Relaxed structures: Pt4SiGe3

Biaxial strain was applied to Pt4SiGe3 in the (010) plane. Positive strain is tensile. Indices refer to the conventional cell of the ordered crystal (Pm). The atoms and the rest of the lattice relaxed, so that the only stress is the imposed one.

Pt4SiGe3 (Pm), -1% biaxial strain in the (010) plane, relaxed in PBEsol (VASP):
{"group": "Pm", "cell": {"a": 5.651, "b": 3.716, "c": 5.997, "beta": 90.16}, "sites": [["Ge", "1a", 0.1826, 0, 0.4103], ["Ge", "1a", 0.6814, 0, 0.0915], ["Ge", "1b", 0.3163, 0.5, 0.9096], ["Pt", "1a", 0.5076, 0, 0.6886], ["Pt", "1a", 0.9946, 0, 0.7997], ["Pt", "1b", 0.5041, 0.5, 0.3184], ["Pt", "1b", 0.9964, 0.5, 0.1933], ["Si", "1b", 0.8171, 0.5, 0.5886]]}

Pt4SiGe3 (Pm), -0.5% biaxial strain in the (010) plane, relaxed in PBEsol (VASP):
{"group": "Pm", "cell": {"a": 5.68, "b": 3.693, "c": 6.027, "beta": 90.17}, "sites": [["Ge", "1a", 0.1834, 0, 0.4119], ["Ge", "1a", 0.6819, 0, 0.09], ["Ge", "1b", 0.3155, 0.5, 0.9111], ["Pt", "1a", 0.5076, 0, 0.6888], ["Pt", "1a", 0.9939, 0, 0.7991], ["Pt", "1b", 0.5046, 0.5, 0.3181], ["Pt", "1b", 0.9966, 0.5, 0.1938], ["Si", "1b", 0.8164, 0.5, 0.5872]]}

Pt4SiGe3 (Pm), +0.5% biaxial strain in the (010) plane, relaxed in PBEsol (VASP):
{"group": "Pm", "cell": {"a": 5.737, "b": 3.647, "c": 6.087, "beta": 90.16}, "sites": [["Ge", "1a", 0.185, 0, 0.415], ["Ge", "1a", 0.6829, 0, 0.0871], ["Ge", "1b", 0.314, 0.5, 0.9139], ["Pt", "1a", 0.5077, 0, 0.6892], ["Pt", "1a", 0.9926, 0, 0.7981], ["Pt", "1b", 0.5058, 0.5, 0.3174], ["Pt", "1b", 0.997, 0.5, 0.1948], ["Si", "1b", 0.815, 0.5, 0.5846]]}

Pt4SiGe3 (Pm), +1% biaxial strain in the (010) plane, relaxed in PBEsol (VASP):
{"group": "Pm", "cell": {"a": 5.766, "b": 3.625, "c": 6.118, "beta": 90.16}, "sites": [["Ge", "1a", 0.1858, 0, 0.4165], ["Ge", "1a", 0.6833, 0, 0.0857], ["Ge", "1b", 0.3131, 0.5, 0.9151], ["Pt", "1a", 0.5078, 0, 0.6894], ["Pt", "1a", 0.9919, 0, 0.7975], ["Pt", "1b", 0.5065, 0.5, 0.317], ["Pt", "1b", 0.9972, 0.5, 0.1953], ["Si", "1b", 0.8144, 0.5, 0.5833]]}

Pt4SiGe3 (Pm), +1% biaxial strain in the (010) plane, other dimensions held, relaxed in PBEsol (VASP):
{"group": "Pm", "cell": {"a": 5.766, "b": 3.67, "c": 6.118, "beta": 90.16}, "sites": [["Ge", "1a", 0.1861, 0, 0.4147], ["Ge", "1a", 0.684, 0, 0.0875], ["Ge", "1b", 0.3129, 0.5, 0.9135], ["Pt", "1a", 0.506, 0, 0.69], ["Pt", "1a", 0.9906, 0, 0.7967], ["Pt", "1b", 0.5077, 0.5, 0.3173], ["Pt", "1b", 0.9987, 0.5, 0.1955], ["Si", "1b", 0.8141, 0.5, 0.5848]]}
